Tetragonal Cu2CdTiTe4 from first principles

This crystal was modelled from Cu2CdSnTe4 (I-42m) by replacing Sn by Ti.

Structure relaxed by PBE in the program VASP. Also run on that structure: r2SCAN+rVV10 (VASP). Relaxed separately: the machine-learned potential PET-OMat-S.

Computing times, on virtual CPUs of a shared server
Method | k-points | One run
PBE (VASP) | 9×9×9 | 2.6 min on 8 CPUs
r2SCAN+rVV10 (VASP) | 9×9×9 | 33 min on 16 CPUs
PET-OMat-S | n/a | under 1 s on 1 CPU
One run is the wall time to compute the 8-atom cell from scratch, at fixed geometry with those k-points, plus any analysis of its bands, orbitals and charges, which differs between methods.

Spin-orbit coupling is left out of the properties listed below, though the crystal holds Te.

Tetragonal, I-42m (No. 121), with a = 6.211 Å, c = 12.302 Å
Cu 4d (0, 1/2, 1/4)
Cd 2a (0, 0, 0)
Ti 2b (0, 0, 1/2)
Te 8i (0.265, 0.265, 0.1356)

Ti has 4 Te at 2.65 Å; Cd has 4 Te at 2.87 Å; Cu has 4 Te at 2.61 Å.

Band gap (eV): PBE gives 0.30, r2SCAN+rVV10 gives 0.50
Formation energy (eV/atom): PBE gives −0.304, PET-OMat-S gives −0.314
Volume per atom (Å³): PBE gives 29.66, PET-OMat-S gives 29.55
Bulk modulus (GPa): PET-OMat-S gives 47
Harmonic-mean hole mass (m_e): PBE gives 0.47

In PBE the gap is indirect; the valence edge is mainly Cu d and Te p; the conduction edge is mainly Ti d.

At 0 K, PET-OMat-S finds no imaginary vibration in a supercell of 64 atoms.